Relaxed structures: TaSe3

In TaSe3, a fraction x of the Se atoms was replaced by S. Every composition used one cell of 16 atoms with 12 of these sites, and the atoms and the lattice relaxed.

TaSe3 (P21/m), relaxed in r2SCAN+D3(BJ) (VASP):
{"group": "P2_1/m", "cell": {"a": 9.881, "b": 3.506, "c": 10.478, "beta": 106.51}, "sites": [["Se", "2e", 0.0788, 0.25, 0.1546], ["Se", "2e", 0.119, 0.75, 0.6011], ["Se", "2e", 0.2019, 0.25, 0.8685], ["Se", "2e", 0.258, 0.25, 0.3865], ["Se", "2e", 0.4207, 0.25, 0.6363], ["Se", "2e", 0.4246, 0.75, 0.0851], ["Ta", "2e", 0.0483, 0.75, 0.3285], ["Ta", "2e", 0.3749, 0.75, 0.8072]]}

TaSe3 (P21/m), relaxed in rev-vdW-DF2 (VASP):
{"group": "P2_1/m", "cell": {"a": 9.894, "b": 3.49, "c": 10.544, "beta": 106.34}, "sites": [["Se", "2e", 0.0801, 0.25, 0.1529], ["Se", "2e", 0.1206, 0.75, 0.601], ["Se", "2e", 0.2004, 0.25, 0.8686], ["Se", "2e", 0.2599, 0.25, 0.3857], ["Se", "2e", 0.4216, 0.75, 0.0833], ["Se", "2e", 0.4237, 0.25, 0.6369], ["Ta", "2e", 0.0485, 0.75, 0.3286], ["Ta", "2e", 0.3757, 0.75, 0.8073]]}

Ta4Se9S3 (Pm), relaxed in rev-vdW-DF2 (VASP):
{"group": "Pm", "cell": {"a": 9.615, "b": 3.466, "c": 10.405, "beta": 106.13}, "sites": [["S", "1a", 0.2028, 0, 0.8571], ["S", "1b", 0.7526, 0.5, 0.6198], ["S", "1b", 0.7933, 0.5, 0.1419], ["Se", "1a", 0.0766, 0, 0.1418], ["Se", "1a", 0.2614, 0, 0.3797], ["Se", "1a", 0.4299, 0, 0.6343], ["Se", "1a", 0.5793, 0, 0.9154], ["Se", "1a", 0.8781, 0, 0.4015], ["Se", "1b", 0.1214, 0.5, 0.5971], ["Se", "1b", 0.4177, 0.5, 0.0888], ["Se", "1b", 0.5778, 0.5, 0.3716], ["Se", "1b", 0.9148, 0.5, 0.8526], ["Ta", "1a", 0.6262, 0, 0.1961], ["Ta", "1a", 0.9523, 0, 0.6757], ["Ta", "1b", 0.0442, 0.5, 0.3208], ["Ta", "1b", 0.3716, 0.5, 0.8058]]}

Ta2Se3S3 (Pm), relaxed in rev-vdW-DF2 (VASP):
{"group": "Pm", "cell": {"a": 9.699, "b": 3.423, "c": 10.189, "beta": 106.6}, "sites": [["S", "1a", 0.0734, 0, 0.161], ["S", "1a", 0.4104, 0, 0.632], ["S", "1b", 0.1139, 0.5, 0.6018], ["S", "1b", 0.4382, 0.5, 0.073], ["S", "1b", 0.7513, 0.5, 0.6221], ["S", "1b", 0.7979, 0.5, 0.1367], ["Se", "1a", 0.2035, 0, 0.8774], ["Se", "1a", 0.2617, 0, 0.3889], ["Se", "1a", 0.588, 0, 0.9036], ["Se", "1a", 0.8736, 0, 0.3999], ["Se", "1b", 0.5745, 0.5, 0.3638], ["Se", "1b", 0.9151, 0.5, 0.8543], ["Ta", "1a", 0.6252, 0, 0.1848], ["Ta", "1a", 0.9532, 0, 0.6735], ["Ta", "1b", 0.0454, 0.5, 0.3281], ["Ta", "1b", 0.3746, 0.5, 0.7991]]}

Ta4SeS11 (Pm), relaxed in rev-vdW-DF2 (VASP):
{"group": "Pm", "cell": {"a": 9.461, "b": 3.387, "c": 9.835, "beta": 106.6}, "sites": [["S", "1a", 0.0787, 0, 0.1567], ["S", "1a", 0.2068, 0, 0.872], ["S", "1a", 0.2547, 0, 0.3871], ["S", "1a", 0.4103, 0, 0.6275], ["S", "1a", 0.5718, 0, 0.9085], ["S", "1a", 0.8813, 0, 0.4003], ["S", "1b", 0.1192, 0.5, 0.6017], ["S", "1b", 0.4308, 0.5, 0.0847], ["S", "1b", 0.581, 0.5, 0.3644], ["S", "1b", 0.7975, 0.5, 0.1293], ["S", "1b", 0.9293, 0.5, 0.8499], ["Se", "1b", 0.733, 0.5, 0.6171], ["Ta", "1a", 0.6278, 0, 0.1919], ["Ta", "1a", 0.9566, 0, 0.6763], ["Ta", "1b", 0.0475, 0.5, 0.3281], ["Ta", "1b", 0.3735, 0.5, 0.8045]]}

TaS3 (P21/m), relaxed in r2SCAN+D3(BJ) (VASP):
{"group": "P2_1/m", "cell": {"a": 9.375, "b": 3.384, "c": 9.837, "beta": 107.35}, "sites": [["S", "2e", 0.0821, 0.25, 0.1599], ["S", "2e", 0.1155, 0.75, 0.603], ["S", "2e", 0.2013, 0.25, 0.8707], ["S", "2e", 0.2626, 0.25, 0.4], ["S", "2e", 0.41, 0.25, 0.6315], ["S", "2e", 0.4304, 0.75, 0.0902], ["Ta", "2e", 0.0539, 0.75, 0.3291], ["Ta", "2e", 0.3698, 0.75, 0.8078]]}

TaS3 (P21/m), relaxed in rev-vdW-DF2 (VASP):
{"group": "P2_1/m", "cell": {"a": 9.361, "b": 3.377, "c": 9.849, "beta": 106.92}, "sites": [["S", "2e", 0.0821, 0.25, 0.157], ["S", "2e", 0.1172, 0.75, 0.6024], ["S", "2e", 0.2009, 0.25, 0.871], ["S", "2e", 0.2626, 0.25, 0.3952], ["S", "2e", 0.4133, 0.25, 0.6313], ["S", "2e", 0.4282, 0.75, 0.089], ["Ta", "2e", 0.0528, 0.75, 0.3285], ["Ta", "2e", 0.3711, 0.75, 0.807]]}
